MgCdZn2O4 (Cm)

The starting structure is that of MgZnO2 (P3m1), with 1/2 of the Mg replaced by Cd in one ordered arrangement.

How was it computed?
PBEsol: plane-wave DFT (VASP), gave the structure
HSE06@PBE: hybrid DFT (GPAW), at the PBEsol geometry
MACE-MPA-0: machine-learned potential, relaxed for itself

Computing times, on virtual CPUs of a shared server
Method | k-points | One run
PBEsol (VASP) | 8×6×8 | not given
HSE06@PBE (GPAW) | 5×3×5 | 23 min on 4 CPUs
MACE-MPA-0 | n/a | under 1 s on 1 CPU
One run is the wall time to compute the 8-atom cell from scratch, at fixed geometry with those k-points, plus any analysis of its bands, orbitals and charges, which differs between methods.

Where are the atoms?
The crystal is monoclinic (Cm). Its primitive cell in extended XYZ format, in Å:
8
Lattice="0 3.3262 0 -2.8034 0 5.0607 6.1015 -1.6631 0.0325" pbc="T T T"
O -1.935 1.663 4.416
O 1.223 0 4.915
O -0.361 0 2.036
O 2.365 1.663 2.523
Mg 1.431 0 2.984
Zn -0.439 1.663 0.887
Zn 4.17 1.663 3.343
Cd 2.78 1.663 0.404

Mg has 4 O at 1.94 to 2.03 Å; Zn has 4 O at 1.95 to 2.02 Å; Cd has 4 O at 2.15 to 2.18 Å.

What is known of its stability?
At 0 K, PBEsol finds no imaginary vibration at the zone centre.

What does the calculation predict?
Property | Method and value
Band gap (eV) | PBEsol gives 0.79, HSE06@PBE gives 2.46
Formation energy (eV/atom) | PBEsol gives −1.652, MACE-MPA-0 gives −1.738
Volume per atom (Å³) | PBEsol gives 12.88, MACE-MPA-0 gives 13.40
Bulk modulus (GPa) | PBEsol gives 124, MACE-MPA-0 gives 107
Harmonic-mean electron mass (m_e) | PBEsol gives 0.157
Harmonic-mean hole mass (m_e) | PBEsol gives 0.52
Shear modulus (GPa) | PBEsol gives 32, MACE-MPA-0 gives 31
Highest TO phonon at Γ (cm⁻¹) | PBEsol gives 555, MACE-MPA-0 gives 523

In PBEsol the gap is direct; the valence edge is mainly O p; the conduction edge is mainly O s and Zn s.